Relaxed structures: AgCd2GaO4

In AgCd2GaO4, every Cd atom was replaced by Zn or Hg. Each began in the structure of AgCd2GaO4, and the atoms and the lattice relaxed within its symmetry.

AgZn2GaO4 (P2/m), held on the lattice of AgCd2GaO4, relaxed in PBEsol (VASP):
{"group": "P2/m", "cell": {"a": 5.636, "b": 3.084, "c": 5.693, "beta": 96.04}, "sites": [["Ag", "1f", 0, 0.5, 0.5], ["Ga", "1d", 0.5, 0, 0], ["O", "2m", 0.1782, 0, 0.8424], ["O", "2n", 0.4002, 0.5, 0.2466], ["Zn", "1b", 0, 0.5, 0], ["Zn", "1g", 0.5, 0, 0.5]]}
